Relaxed structures: In7P6Sb

One point defect at a time was put into In7P6Sb: P vacancy (site 2 of 6); P interstitial; Sb interstitial. The perfect cell has 42 atoms. Its lattice was held, and the atoms relaxed.

A neutral P vacancy (site 2 of 6) in In7P6Sb (R3m), 42-atom cell, spin-polarized, relaxed in r2SCAN:
41
Lattice="0 7.3403 0 6.3569 3.6701 0 -2.119 -1.2234 -24.3081" pbc="T T T"
P -0.014 -0.008 -23.561
P 2.124 3.7 -23.562
P 4.266 7.33 -23.562
In -0.001 -0.001 -20.988
In 2.121 3.679 -20.989
In 4.247 7.338 -20.989
P 2.123 1.226 -20.146
P 0.002 4.896 -20.129
P 4.241 4.894 -20.129
In 2.124 1.226 -17.568
In -0.003 4.896 -17.556
In 4.239 4.89 -17.556
P 0.002 2.446 -16.713
P 4.237 2.446 -16.692
P 2.119 6.119 -16.713
In -0.001 2.445 -14.16
In 2.117 6.117 -14.16
In 4.233 2.444 -14.128
Sb 0.007 0.004 -12.901
Sb 2.105 3.677 -12.898
Sb 4.237 7.325 -12.898
In -0.001 -0.001 -10.032
In 2.097 3.676 -10.027
In 4.232 7.318 -10.027
P 2.139 1.235 -9.204
P -0.041 4.907 -9.184
P 4.229 4.851 -9.184
In 2.239 1.292 -6.592
In 4.228 4.717 -6.563
In -0.158 4.973 -6.563
P -0.008 2.442 -5.953
P 2.111 6.112 -5.953
In 4.257 2.458 -3.833
In 0.011 2.452 -3.409
In 2.129 6.124 -3.409
P -0.041 -0.024 -2.674
P 2.185 3.644 -2.684
P 4.248 7.41 -2.684
In 2.162 3.653 -0.11
In 6.328 3.654 -0.103
In 4.244 7.386 -0.11

A neutral P vacancy (site 2 of 6) in In7P6Sb (R3m), 42-atom cell, spin-polarized, relaxed in PBEsol:
41
Lattice="0 7.3019 0 6.3236 3.651 0 -2.1079 -1.217 -24.1975" pbc="T T T"
P -0.021 -0.012 -23.462
P 2.109 3.681 -23.463
P 4.242 7.288 -23.463
In -0.005 -0.003 -20.9
In 2.108 3.659 -20.9
In 4.222 7.298 -20.9
P 2.109 1.218 -20.061
P -0.001 4.869 -20.042
P 4.216 4.867 -20.042
In 2.113 1.22 -17.493
In -0.004 4.871 -17.48
In 4.216 4.863 -17.48
P 0.003 2.433 -16.64
P 4.215 2.433 -16.615
P 2.108 6.088 -16.64
In 0.003 2.435 -14.1
In 4.214 2.433 -14.063
In 2.111 6.087 -14.1
Sb 0.013 0.007 -12.829
Sb 2.096 3.661 -12.825
Sb 4.219 7.286 -12.825
In 0.007 0.004 -9.973
In 2.094 3.664 -9.966
In 4.22 7.283 -9.966
P 2.138 1.235 -9.145
P 4.216 4.829 -9.124
P -0.033 4.887 -9.124
In 2.236 1.291 -6.543
In 4.209 4.659 -6.513
In -0.185 4.967 -6.513
P -0.014 2.437 -5.933
P 2.104 6.071 -5.933
In 4.232 2.443 -3.84
In 0.007 2.439 -3.4
In 2.116 6.088 -3.4
P -0.047 -0.027 -2.675
P 2.175 3.62 -2.681
P 4.222 7.376 -2.681
In 2.148 3.63 -0.118
In 6.289 3.631 -0.113
In 4.218 7.348 -0.118

A neutral P interstitial in In7P6Sb (R3m), 42-atom cell, relaxed in r2SCAN:
43
Lattice="0 7.3403 0 6.3569 3.6701 0 -2.119 -1.2234 -24.3081" pbc="T T T"
P 2.142 3.664 -23.595
P 0.035 7.356 -23.587
P 4.248 7.356 -23.595
In 2.187 3.669 -21.069
In 0.103 7.396 -21.058
In 4.275 7.393 -21.069
P 0.071 4.926 -20.348
P 4.306 4.932 -20.348
P 2.202 8.607 -20.157
In 0.12 4.969 -17.844
In 4.366 4.953 -17.844
In 2.187 8.598 -17.578
P 0.061 2.558 -16.948
P 2.25 6.107 -16.948
P 4.402 9.877 -16.942
P -1 6.758 -15.053
In -0.5 1.956 -14.555
In 1.448 5.923 -14.555
Sb 1.845 3.688 -12.83
Sb 4.12 7.088 -12.83
Sb 1.247 8.056 -12.654
In 4.532 9.953 -12.664
In -0.252 7.19 -10.183
In 1.906 3.604 -9.966
In 4.078 7.183 -9.966
P 1.922 8.446 -9.257
P -0.197 4.809 -9.193
P 4.07 4.759 -9.193
In 4.166 4.829 -6.665
In -0.088 4.857 -6.665
In 2.047 8.518 -6.721
P -0.068 2.4 -5.916
P 2.048 6.075 -5.916
P 4.153 9.734 -5.879
In -0.029 2.422 -3.385
In 2.087 6.098 -3.385
In 4.201 9.761 -3.353
P 2.084 3.655 -2.593
P -0.025 7.322 -2.595
P 4.211 7.311 -2.593
In 2.129 3.68 -0.066
In 4.255 7.337 -0.066
In 0.028 7.352 -0.067

A neutral P interstitial in In7P6Sb (R3m), 42-atom cell, relaxed in PBEsol:
43
Lattice="0 7.3019 0 6.3236 3.651 0 -2.1079 -1.217 -24.1975" pbc="T T T"
P 2.129 3.646 -23.486
P 0.035 7.318 -23.482
P 4.226 7.317 -23.486
In 2.187 3.658 -20.969
In 0.116 7.365 -20.963
In 4.265 7.361 -20.969
P 0.082 4.911 -20.251
P 4.297 4.911 -20.251
P 2.204 8.57 -20.064
In 4.385 4.933 -17.755
In 0.144 4.976 -17.755
In 2.216 8.577 -17.497
P 0.098 2.569 -16.883
P 2.277 6.096 -16.883
P 4.412 9.845 -16.83
P -0.919 6.767 -14.951
In -0.429 2.004 -14.491
In 1.525 5.922 -14.491
Sb 1.811 3.665 -12.782
Sb 4.083 7.031 -12.782
In 4.506 9.899 -12.605
Sb 1.246 8.017 -12.549
In -0.309 7.119 -10.141
In 1.859 3.558 -9.924
In 4.014 7.126 -9.924
P 4.003 4.714 -9.155
P -0.236 4.754 -9.155
P 1.862 8.373 -9.238
In 2.016 8.462 -6.708
In -0.111 4.815 -6.636
In 4.118 4.792 -6.636
P -0.088 2.37 -5.896
P 2.012 6.034 -5.896
P 4.109 9.67 -5.857
In -0.04 2.4 -3.374
In 2.062 6.061 -3.374
In 4.166 9.703 -3.34
P 2.061 3.631 -2.586
P -0.037 7.276 -2.584
P 4.179 7.265 -2.586
In 2.117 3.662 -0.067
In 0.027 7.313 -0.065
In 4.233 7.298 -0.067

A neutral Sb interstitial in In7P6Sb (R3m), 42-atom cell, relaxed in r2SCAN:
43
Lattice="0 7.3403 0 6.3569 3.6701 0 -2.119 -1.2234 -24.3081" pbc="T T T"
P 2.162 3.693 -23.594
P 0.059 7.367 -23.6
P 4.286 7.378 -23.589
In 2.149 3.681 -21.069
In 0.076 7.361 -21.073
In 4.283 7.396 -21.065
P 4.289 4.922 -20.408
P 2.169 1.252 -20.252
P 0.051 4.924 -20.285
In 4.29 4.923 -17.915
In 2.169 1.253 -17.706
In 0.052 4.924 -17.748
P 0.014 2.478 -17.022
P 4.308 2.508 -17.021
P 2.189 6.114 -17.022
In -0.403 1.96 -14.554
In 4.065 3.12 -14.553
In 2.84 6.011 -14.553
Sb 2.165 8.588 -13.332
Sb 1.601 4.197 -12.633
Sb -0.107 6.625 -12.631
Sb 5.001 7.605 -12.629
In 2.15 3.76 -9.885
In 0.004 7.323 -9.884
In 4.348 7.353 -9.881
P 2.167 1.252 -9.271
P 4.286 4.922 -9.12
P 0.049 4.922 -9.004
In 2.168 1.252 -6.704
In 4.285 4.921 -6.588
In 0.048 4.923 -6.504
P 0.064 2.453 -5.852
P 4.259 2.472 -5.845
P 2.179 6.17 -5.847
In 0.06 2.459 -3.326
In 4.267 2.474 -3.317
In 2.178 6.164 -3.319
P 2.16 3.71 -2.567
P 0.043 7.36 -2.567
P 4.303 7.367 -2.567
In 0.05 0.032 -0.041
In 2.162 3.7 -0.041
In 4.296 7.365 -0.041

A neutral Sb interstitial in In7P6Sb (R3m), 42-atom cell, relaxed in PBEsol:
43
Lattice="0 7.3019 0 6.3236 3.651 0 -2.1079 -1.217 -24.1975" pbc="T T T"
P 2.15 3.673 -23.484
P 0.058 7.327 -23.491
P 4.264 7.339 -23.478
In 2.135 3.661 -20.967
In 0.075 7.32 -20.973
In 4.261 7.357 -20.963
P 4.266 4.895 -20.309
P 2.156 1.244 -20.154
P 0.05 4.897 -20.18
In 4.266 4.896 -17.823
In 0.05 4.897 -17.652
In 2.156 1.245 -17.619
P 0.014 2.46 -16.932
P 4.28 2.494 -16.932
P 2.179 6.084 -16.932
In -0.393 1.933 -14.475
In 4.023 3.106 -14.475
In 2.833 5.998 -14.473
Sb 2.152 1.244 -13.204
Sb 1.599 4.17 -12.591
Sb -0.104 6.604 -12.589
Sb 4.964 7.565 -12.589
In 2.147 3.741 -9.855
In 0.005 7.291 -9.852
In 4.325 7.312 -9.851
P 2.159 1.247 -9.248
P 4.267 4.897 -9.081
P 0.052 4.898 -8.984
In 2.158 8.547 -6.691
In 4.264 4.895 -6.56
In 0.049 4.897 -6.489
P 0.067 2.441 -5.835
P 4.238 2.457 -5.827
P 2.167 6.14 -5.829
In 0.062 2.446 -3.317
In 4.246 2.459 -3.307
In 2.166 6.132 -3.309
P 2.149 3.691 -2.559
P 0.042 7.322 -2.558
P 4.282 7.327 -2.558
In 0.048 0.031 -0.041
In 2.15 3.68 -0.042
In 4.273 7.326 -0.041
